Relaxed structures: In5GaBi6

Biaxial strain was applied to In5GaBi6 in the (100) plane. Positive strain is tensile. The atoms and the rest of the lattice relaxed, so that the only stress is the imposed one.

In5GaBi6 (P-4m2), -1.5% biaxial strain in the (100) plane, relaxed in PBEsol (GPAW):
{"group": "Pmm2", "cell": {"a": 4.788, "b": 4.937, "c": 14.25}, "sites": [["Bi", "1b", 0, 0.5, 0.1958], ["Bi", "1b", 0, 0.5, 0.5347], ["Bi", "1b", 0, 0.5, 0.8721], ["Bi", "1c", 0.5, 0, 0.1265], ["Bi", "1c", 0.5, 0, 0.4655], ["Bi", "1c", 0.5, 0, 0.8049], ["Ga", "1a", 0, 0, 0.9982], ["In", "1a", 0, 0, 0.3287], ["In", "1a", 0, 0, 0.6675], ["In", "1d", 0.5, 0.5, 0.0018], ["In", "1d", 0.5, 0.5, 0.3325], ["In", "1d", 0.5, 0.5, 0.6717]]}

In5GaBi6 (P-4m2), -0.75% biaxial strain in the (100) plane, relaxed in PBEsol (GPAW):
{"group": "Pmm2", "cell": {"a": 4.825, "b": 4.898, "c": 14.358}, "sites": [["Bi", "1b", 0, 0.5, 0.1964], ["Bi", "1b", 0, 0.5, 0.5356], ["Bi", "1b", 0, 0.5, 0.8732], ["Bi", "1c", 0.5, 0, 0.1262], ["Bi", "1c", 0.5, 0, 0.4645], ["Bi", "1c", 0.5, 0, 0.8039], ["Ga", "1a", 0, 0, 0.9991], ["In", "1a", 0, 0, 0.3297], ["In", "1a", 0, 0, 0.6685], ["In", "1d", 0.5, 0.5, 0.0008], ["In", "1d", 0.5, 0.5, 0.3315], ["In", "1d", 0.5, 0.5, 0.6705]]}

In5GaBi6 (P-4m2), +0.75% biaxial strain in the (100) plane, relaxed in PBEsol (GPAW):
{"group": "Pmm2", "cell": {"a": 4.827, "b": 4.898, "c": 14.575}, "sites": [["Bi", "1b", 0, 0.5, 0.1981], ["Bi", "1b", 0, 0.5, 0.5372], ["Bi", "1b", 0, 0.5, 0.8749], ["Bi", "1c", 0.5, 0, 0.1246], ["Bi", "1c", 0.5, 0, 0.4629], ["Bi", "1c", 0.5, 0, 0.8021], ["Ga", "1a", 0, 0, 0.9992], ["In", "1a", 0, 0, 0.3298], ["In", "1a", 0, 0, 0.6686], ["In", "1d", 0.5, 0.5, 0.0008], ["In", "1d", 0.5, 0.5, 0.3314], ["In", "1d", 0.5, 0.5, 0.6705]]}

In5GaBi6 (P-4m2), +1.5% biaxial strain in the (100) plane, relaxed in PBEsol (GPAW):
{"group": "Pmm2", "cell": {"a": 4.788, "b": 4.934, "c": 14.684}, "sites": [["Bi", "1b", 0, 0.5, 0.199], ["Bi", "1b", 0, 0.5, 0.5381], ["Bi", "1b", 0, 0.5, 0.8753], ["Bi", "1c", 0.5, 0, 0.1236], ["Bi", "1c", 0.5, 0, 0.4621], ["Bi", "1c", 0.5, 0, 0.8015], ["Ga", "1a", 0, 0, 0.9984], ["In", "1a", 0, 0, 0.3289], ["In", "1a", 0, 0, 0.6677], ["In", "1d", 0.5, 0.5, 0.0016], ["In", "1d", 0.5, 0.5, 0.3323], ["In", "1d", 0.5, 0.5, 0.6715]]}

In5GaBi6 (P-4m2), +1.5% biaxial strain in the (100) plane, other dimensions held, relaxed in PBEsol (GPAW):
{"group": "Pmm2", "cell": {"a": 4.861, "b": 4.934, "c": 14.684}, "sites": [["Bi", "1b", 0, 0.5, 0.1994], ["Bi", "1b", 0, 0.5, 0.5386], ["Bi", "1b", 0, 0.5, 0.876], ["Bi", "1c", 0.5, 0, 0.1234], ["Bi", "1c", 0.5, 0, 0.4615], ["Bi", "1c", 0.5, 0, 0.8008], ["Ga", "1a", 0, 0, 0.9992], ["In", "1a", 0, 0, 0.3297], ["In", "1a", 0, 0, 0.6686], ["In", "1d", 0.5, 0.5, 0.0008], ["In", "1d", 0.5, 0.5, 0.3314], ["In", "1d", 0.5, 0.5, 0.6705]]}
